Relaxed structures: HfTi3Si4

In HfTi3Si4, every Ti atom was replaced by V, Zr or Nb. Each began in the structure of HfTi3Si4, and the atoms and the lattice relaxed within its symmetry.

HfTi3Si4 (Pmm2), unstable to distortion according to a learned potential, relaxed in PBE:
{"group": "Pmm2", "cell": {"a": 3.681, "b": 7.528, "c": 4.502}, "sites": [["Hf", "1c", 0.5, 0, 0.5038], ["Si", "2g", 0, 0.2621, 0.5844], ["Si", "2h", 0.5, 0.2526, 0.0271], ["Ti", "1a", 0, 0, 0.004], ["Ti", "1b", 0, 0.5, 0.0923], ["Ti", "1d", 0.5, 0.5, 0.583]]}

HfZr3Si4 (Pmm2), held on the lattice of HfTi3Si4, relaxed in PBE:
{"group": "Pmm2", "cell": {"a": 3.681, "b": 7.521, "c": 4.51}, "sites": [["Hf", "1c", 0.5, 0, 0.5489], ["Si", "2g", 0, 0.249, 0.5504], ["Si", "2h", 0.5, 0.2491, 0.0513], ["Zr", "1a", 0, 0, 0.0487], ["Zr", "1b", 0, 0.5, 0.0525], ["Zr", "1d", 0.5, 0.5, 0.5527]]}
